Crystal record: Nb3MoC4 (I4/mmm)

Nb3MoC4 was modelled from Ti3MoC4 (I4/mmm) by replacing Ti by Zr, then replacing Zr by Nb.

Our DFT code relaxed the cell in r2SCAN, with our DFT code's soft PAW datasets, plane waves to 500 eV, Gaussian smearing of 0.1 eV. A copy was also relaxed with the hybrid HSE06 (our DFT code) and PBEsol (our DFT code).

Computing times, on virtual CPUs of a shared AMD EPYC server
Method | k-points | One run
r2SCAN (our DFT code) | 10×10×10 | 48 s on 1 CPU
PBEsol (our DFT code) | 10×10×10 | 40 s on 1 CPU
MS1 (VASP) | 10×10×10 | not given
r2SCAN+SOC (our DFT code) | 10×10×10 | 2 min on 2 CPUs
HSE06 (our DFT code) | 8×8×8 | 46 s on 6 CPUs
One run is the wall time to compute the 8-atom cell from scratch, at fixed geometry with those k-points, plus any analysis of its bands, orbitals and charges, which differs between methods.

A machine-learned potential finds that this structure, once disturbed, distorts and gains at least 9 meV per atom. The formation energy's elemental references include diamond-cubic C. HSE06 tends to make a metal's bands too wide and its moments too large, so a GGA is often nearer to measurement. The density of states is a broadened average over interpolated bands, and can be 20% or more from the value at the Fermi level itself.

The crystal is tetragonal (I4/mmm). Its primitive cell in POSCAR format:
Nb3MoC4
1.0
-2.2255 2.2255 4.4504
2.2255 -2.2255 4.4504
2.2255 2.2255 -4.4504
C Nb Mo
4 3 1
Direct
0.5 0 0.5
0 0.5 0.5
0.2494 0.2494 0
0.7506 0.7506 0
0 0 0
0.75 0.25 0.5
0.25 0.75 0.5
0.5 0.5 0

Property | r2SCAN | HSE06 | PBEsol
Formation energy (eV/atom) | −0.492 | −0.464 | −0.453
Volume per atom (Å³) | 11.02 | 10.80 | 10.79
Bulk modulus (GPa) | 320 | 340 | 330
Density of states at E_F (states/eV per atom) | 0.42 | 0.34 | 0.42
Shear modulus (GPa) | 203 | 217 | 207
Debye temperature from elasticity (K) | 749 | 772 | 754

It has no band gap in r2SCAN, and the states at the Fermi level are mainly Nb d and Mo d. It has none in HSE06 either. MS1 in the program VASP disagrees on the formation energy, giving −0.320 eV/atom.

At 0 K, PBEsol finds no imaginary vibration at the zone centre, though the machine-learned potential PET-MAD-S 1.6 finds it unstable, with imaginary vibration at the zone centre (down to 136i cm⁻¹).